Relaxed structures: Hg2Zn3S2Te3

A uniaxial stress strained Hg2Zn3S2Te3 along [1-100]. Positive strain is tensile. Indices refer to the conventional cell of the ordered crystal (R3m). The atoms and the rest of the lattice relaxed, so that the only stress is the imposed one.

Hg2Zn3S2Te3 (R3m), relaxed in r2SCAN (VASP):
{"group": "R3m", "cell": {"a": 4.262, "c": 52.466}, "sites": [["Hg", "3a", 0, 0, 0.5054], ["Hg", "3a", 0, 0, 0.6929], ["S", "3a", 0, 0, 0.6446], ["S", "3a", 0, 0, 0.8549], ["Te", "3a", 0, 0, 0.0508], ["Te", "3a", 0, 0, 0.2499], ["Te", "3a", 0, 0, 0.4516], ["Zn", "3a", 0, 0, 0.1009], ["Zn", "3a", 0, 0, 0.3001], ["Zn", "3a", 0, 0, 0.899]]}

Hg2Zn3S2Te3 (R3m), relaxed in PBEsol (VASP):
{"group": "R3m", "cell": {"a": 4.23, "c": 52.078}, "sites": [["Hg", "3a", 0, 0, 0.5057], ["Hg", "3a", 0, 0, 0.6927], ["S", "3a", 0, 0, 0.6445], ["S", "3a", 0, 0, 0.8547], ["Te", "3a", 0, 0, 0.0507], ["Te", "3a", 0, 0, 0.2499], ["Te", "3a", 0, 0, 0.4517], ["Zn", "3a", 0, 0, 0.101], ["Zn", "3a", 0, 0, 0.3002], ["Zn", "3a", 0, 0, 0.8989]]}

Hg2Zn3S2Te3 (R3m), relaxed in N12 (VASP):
{"group": "R3m", "cell": {"a": 4.246, "c": 52.244}, "sites": [["Hg", "3a", 0, 0, 0.5055], ["Hg", "3a", 0, 0, 0.6928], ["S", "3a", 0, 0, 0.6446], ["S", "3a", 0, 0, 0.8551], ["Te", "3a", 0, 0, 0.0507], ["Te", "3a", 0, 0, 0.2498], ["Te", "3a", 0, 0, 0.4515], ["Zn", "3a", 0, 0, 0.101], ["Zn", "3a", 0, 0, 0.2998], ["Zn", "3a", 0, 0, 0.8992]]}

Hg2Zn3S2Te3 (R3m), -3% uniaxial strain along [1-100], relaxed in r2SCAN (VASP):
{"group": "Cm", "cell": {"a": 7.16, "b": 4.322, "c": 17.702, "beta": 96.59}, "sites": [["Hg", "2a", 0.0024, 0.5, 0.5155], ["Hg", "2a", 0.185, 0.5, 0.0779], ["S", "2a", 0.1486, 0.5, 0.9342], ["S", "2a", 0.3575, 0.5, 0.5652], ["Te", "2a", 0.0502, 0, 0.1531], ["Te", "2a", 0.2515, 0, 0.7501], ["Te", "2a", 0.4538, 0, 0.3552], ["Zn", "2a", 0.0993, 0, 0.3025], ["Zn", "2a", 0.3053, 0, 0.8998], ["Zn", "2a", 0.3965, 0.5, 0.6964]]}

Hg2Zn3S2Te3 (R3m), -3% uniaxial strain along [1-100], relaxed in PBEsol (VASP):
{"group": "Cm", "cell": {"a": 7.106, "b": 4.292, "c": 17.566, "beta": 96.54}, "sites": [["Hg", "2a", 0.0025, 0.5, 0.5163], ["Hg", "2a", 0.1845, 0.5, 0.0773], ["S", "2a", 0.1491, 0.5, 0.9338], ["S", "2a", 0.3574, 0.5, 0.5647], ["Te", "2a", 0.0498, 0, 0.1528], ["Te", "2a", 0.2521, 0, 0.7502], ["Te", "2a", 0.4536, 0, 0.3555], ["Zn", "2a", 0.0989, 0, 0.3025], ["Zn", "2a", 0.3052, 0, 0.9004], ["Zn", "2a", 0.3969, 0.5, 0.6965]]}

Hg2Zn3S2Te3 (R3m), -3% uniaxial strain along [1-100], relaxed in N12 (VASP):
{"group": "Cm", "cell": {"a": 7.134, "b": 4.308, "c": 17.625, "beta": 96.62}, "sites": [["Hg", "2a", 0.0027, 0.5, 0.516], ["Hg", "2a", 0.1849, 0.5, 0.0776], ["S", "2a", 0.1482, 0.5, 0.934], ["S", "2a", 0.3573, 0.5, 0.5657], ["Te", "2a", 0.0499, 0, 0.1527], ["Te", "2a", 0.2516, 0, 0.75], ["Te", "2a", 0.4531, 0, 0.3551], ["Zn", "2a", 0.0987, 0, 0.3025], ["Zn", "2a", 0.3068, 0, 0.8991], ["Zn", "2a", 0.3968, 0.5, 0.6973]]}

Hg2Zn3S2Te3 (R3m), -1.5% uniaxial strain along [1-100], relaxed in r2SCAN (VASP):
{"group": "Cm", "cell": {"a": 7.271, "b": 4.291, "c": 17.682, "beta": 97.33}, "sites": [["Hg", "2a", 0.0043, 0.5, 0.5158], ["Hg", "2a", 0.1893, 0.5, 0.0783], ["S", "2a", 0.1451, 0.5, 0.9341], ["S", "2a", 0.3566, 0.5, 0.565], ["Te", "2a", 0.0509, 0, 0.1528], ["Te", "2a", 0.2513, 0, 0.7498], ["Te", "2a", 0.4527, 0, 0.3549], ["Zn", "2a", 0.1002, 0, 0.3026], ["Zn", "2a", 0.3011, 0, 0.9], ["Zn", "2a", 0.3986, 0.5, 0.6967]]}

Hg2Zn3S2Te3 (R3m), -1.5% uniaxial strain along [1-100], relaxed in PBEsol (VASP):
{"group": "Cm", "cell": {"a": 7.216, "b": 4.262, "c": 17.548, "beta": 97.34}, "sites": [["Hg", "2a", 0.0036, 0.5, 0.5166], ["Hg", "2a", 0.1895, 0.5, 0.0777], ["S", "2a", 0.1464, 0.5, 0.9337], ["S", "2a", 0.3556, 0.5, 0.5644], ["Te", "2a", 0.0514, 0, 0.1525], ["Te", "2a", 0.2507, 0, 0.7499], ["Te", "2a", 0.4527, 0, 0.3552], ["Zn", "2a", 0.1001, 0, 0.3027], ["Zn", "2a", 0.3023, 0, 0.9005], ["Zn", "2a", 0.3976, 0.5, 0.6967]]}

Hg2Zn3S2Te3 (R3m), -1.5% uniaxial strain along [1-100], relaxed in N12 (VASP):
{"group": "Cm", "cell": {"a": 7.245, "b": 4.278, "c": 17.606, "beta": 97.34}, "sites": [["Hg", "2a", 0.0045, 0.5, 0.5163], ["Hg", "2a", 0.1884, 0.5, 0.0779], ["S", "2a", 0.1458, 0.5, 0.9338], ["S", "2a", 0.3564, 0.5, 0.5654], ["Te", "2a", 0.0503, 0, 0.1524], ["Te", "2a", 0.2503, 0, 0.7497], ["Te", "2a", 0.4529, 0, 0.3549], ["Zn", "2a", 0.1005, 0, 0.3028], ["Zn", "2a", 0.3034, 0, 0.8993], ["Zn", "2a", 0.3976, 0.5, 0.6974]]}

Hg2Zn3S2Te3 (R3m), +1.5% uniaxial strain along [1-100], relaxed in r2SCAN (VASP):
{"group": "Cm", "cell": {"a": 7.493, "b": 4.233, "c": 17.636, "beta": 98.65}, "sites": [["Hg", "2a", 0.3013, 0, 0.9209], ["Hg", "2a", 0.4924, 0, 0.4835], ["S", "2a", 0.1459, 0, 0.4356], ["S", "2a", 0.3558, 0, 0.0662], ["Te", "2a", 0.0513, 0.5, 0.6456], ["Te", "2a", 0.2518, 0.5, 0.2507], ["Te", "2a", 0.4474, 0.5, 0.8479], ["Zn", "2a", 0.1012, 0, 0.3029], ["Zn", "2a", 0.2024, 0.5, 0.0996], ["Zn", "2a", 0.4005, 0.5, 0.697]]}

Hg2Zn3S2Te3 (R3m), +1.5% uniaxial strain along [1-100], relaxed in PBEsol (VASP):
{"group": "Cm", "cell": {"a": 7.436, "b": 4.197, "c": 17.511, "beta": 98.64}, "sites": [["Hg", "2a", 0.3036, 0, 0.9215], ["Hg", "2a", 0.4922, 0, 0.4827], ["S", "2a", 0.146, 0, 0.4361], ["S", "2a", 0.3576, 0, 0.0666], ["Te", "2a", 0.0489, 0.5, 0.6452], ["Te", "2a", 0.2511, 0.5, 0.2507], ["Te", "2a", 0.4495, 0.5, 0.848], ["Zn", "2a", 0.1, 0, 0.303], ["Zn", "2a", 0.2034, 0.5, 0.0993], ["Zn", "2a", 0.3977, 0.5, 0.6968]]}

Hg2Zn3S2Te3 (R3m), +1.5% uniaxial strain along [1-100], relaxed in N12 (VASP):
{"group": "Cm", "cell": {"a": 7.465, "b": 4.214, "c": 17.571, "beta": 98.58}, "sites": [["Hg", "2a", 0.303, 0, 0.9213], ["Hg", "2a", 0.4916, 0, 0.4832], ["S", "2a", 0.1449, 0, 0.435], ["S", "2a", 0.3571, 0, 0.0664], ["Te", "2a", 0.0486, 0.5, 0.6455], ["Te", "2a", 0.251, 0.5, 0.2508], ["Te", "2a", 0.4489, 0.5, 0.8481], ["Zn", "2a", 0.0995, 0, 0.3023], ["Zn", "2a", 0.2082, 0.5, 0.1006], ["Zn", "2a", 0.3973, 0.5, 0.6968]]}

Hg2Zn3S2Te3 (R3m), +3% uniaxial strain along [1-100], relaxed in r2SCAN (VASP):
{"group": "Cm", "cell": {"a": 7.603, "b": 4.208, "c": 17.608, "beta": 99.16}, "sites": [["Hg", "2a", 0.2988, 0, 0.9204], ["Hg", "2a", 0.4912, 0, 0.4831], ["S", "2a", 0.1469, 0, 0.4357], ["S", "2a", 0.3584, 0, 0.0663], ["Te", "2a", 0.0485, 0.5, 0.6458], ["Te", "2a", 0.2521, 0.5, 0.2511], ["Te", "2a", 0.4476, 0.5, 0.8482], ["Zn", "2a", 0.0992, 0, 0.3026], ["Zn", "2a", 0.2116, 0.5, 0.1], ["Zn", "2a", 0.3955, 0.5, 0.6968]]}

Hg2Zn3S2Te3 (R3m), +3% uniaxial strain along [1-100], relaxed in PBEsol (VASP):
{"group": "Cm", "cell": {"a": 7.546, "b": 4.173, "c": 17.48, "beta": 99.22}, "sites": [["Hg", "2a", 0.3006, 0, 0.921], ["Hg", "2a", 0.4908, 0, 0.4823], ["S", "2a", 0.147, 0, 0.4364], ["S", "2a", 0.359, 0, 0.0667], ["Te", "2a", 0.0489, 0.5, 0.6456], ["Te", "2a", 0.2519, 0.5, 0.251], ["Te", "2a", 0.4492, 0.5, 0.8484], ["Zn", "2a", 0.099, 0, 0.3028], ["Zn", "2a", 0.2079, 0.5, 0.0992], ["Zn", "2a", 0.3959, 0.5, 0.6966]]}

Hg2Zn3S2Te3 (R3m), +3% uniaxial strain along [1-100], relaxed in N12 (VASP):
{"group": "Cm", "cell": {"a": 7.576, "b": 4.188, "c": 17.549, "beta": 99.05}, "sites": [["Hg", "2a", 0.2983, 0, 0.9208], ["Hg", "2a", 0.4904, 0, 0.4829], ["S", "2a", 0.1459, 0, 0.4353], ["S", "2a", 0.3554, 0, 0.0662], ["Te", "2a", 0.0476, 0.5, 0.6457], ["Te", "2a", 0.2522, 0.5, 0.2512], ["Te", "2a", 0.4471, 0.5, 0.8482], ["Zn", "2a", 0.099, 0, 0.3023], ["Zn", "2a", 0.2197, 0.5, 0.101], ["Zn", "2a", 0.3943, 0.5, 0.6964]]}

Hg2Zn3S2Te3 (R3m), +3% uniaxial strain along [1-100], other dimensions held, relaxed in r2SCAN (VASP):
{"group": "Cm", "cell": {"a": 7.603, "b": 4.262, "c": 17.671, "beta": 98.25}, "sites": [["Hg", "2a", 0.3012, 0, 0.92], ["Hg", "2a", 0.4904, 0, 0.4833], ["S", "2a", 0.1455, 0, 0.4358], ["S", "2a", 0.3578, 0, 0.0657], ["Te", "2a", 0.0484, 0.5, 0.6459], ["Te", "2a", 0.2518, 0.5, 0.2512], ["Te", "2a", 0.4496, 0.5, 0.8483], ["Zn", "2a", 0.0991, 0, 0.3029], ["Zn", "2a", 0.2108, 0.5, 0.1001], ["Zn", "2a", 0.3955, 0.5, 0.6969]]}

Hg2Zn3S2Te3 (R3m), +3% uniaxial strain along [1-100], other dimensions held, relaxed in PBEsol (VASP):
{"group": "Cm", "cell": {"a": 7.546, "b": 4.23, "c": 17.541, "beta": 98.24}, "sites": [["Hg", "2a", 0.3017, 0, 0.9206], ["Hg", "2a", 0.4898, 0, 0.4824], ["S", "2a", 0.1455, 0, 0.4364], ["S", "2a", 0.3582, 0, 0.0661], ["Te", "2a", 0.0492, 0.5, 0.6456], ["Te", "2a", 0.2521, 0.5, 0.2512], ["Te", "2a", 0.4503, 0.5, 0.8485], ["Zn", "2a", 0.0995, 0, 0.303], ["Zn", "2a", 0.2073, 0.5, 0.0996], ["Zn", "2a", 0.3964, 0.5, 0.6966]]}

Hg2Zn3S2Te3 (R3m), +3% uniaxial strain along [1-100], other dimensions held, relaxed in N12 (VASP):
{"group": "Cm", "cell": {"a": 7.576, "b": 4.246, "c": 17.597, "beta": 98.25}, "sites": [["Hg", "2a", 0.2989, 0, 0.9203], ["Hg", "2a", 0.4904, 0, 0.483], ["S", "2a", 0.145, 0, 0.4353], ["S", "2a", 0.3539, 0, 0.0657], ["Te", "2a", 0.047, 0.5, 0.6459], ["Te", "2a", 0.2527, 0.5, 0.2513], ["Te", "2a", 0.4471, 0.5, 0.8484], ["Zn", "2a", 0.0999, 0, 0.3024], ["Zn", "2a", 0.2207, 0.5, 0.1012], ["Zn", "2a", 0.3942, 0.5, 0.6966]]}
